Crystal record: Ti2PtSe2Te4 (P3m1)

Ti2PtSe2Te4 was derived from Cr2PtSe2Te4 (P3m1; itself made from CrTe2 by substitution) by replacing Cr by Ti.

Structure relaxed by rev-vdW-DF2 in the program VASP. Also run on that structure: r2SCAN (VASP).

Computing times, on virtual CPUs of a shared server
Method | k-points | One run
rev-vdW-DF2 (VASP) | 10×10×2 | 3 min on 12 CPUs
r2SCAN (VASP) | 10×10×2 | 4.5 min on 4 CPUs
One run is the wall time to compute the 9-atom cell from scratch, at fixed geometry with those k-points, plus any analysis of its bands, orbitals and charges, which differs between methods.

The density of states is a broadened average over interpolated bands, and can be 20% or more from the value at the Fermi level itself.

The crystal is trigonal (P3m1). Its primitive cell in extended XYZ format, in Å:
9
Lattice="-1.9041 -3.298 0 3.8082 0 0 0 0 18.0246" pbc="T T T"
Ti 0 0 9.099
Ti 0 0 15.226
Se 0 -2.199 10.451
Se 0 -2.199 16.591
Te 1.904 -1.099 1.465
Te 0 -2.199 4.482
Te 1.904 -1.099 7.344
Te 1.904 -1.099 13.464
Pt 0 0 2.988

Property | rev-vdW-DF2 | r2SCAN
Formation energy (eV/atom) | −0.703 | n/a
Volume per atom (Å³) | 25.15 | n/a
Density of states at E_F (states/eV per atom) | 0.51 | 0.42

It has no band gap in rev-vdW-DF2, and the states at the Fermi level are mainly Ti d.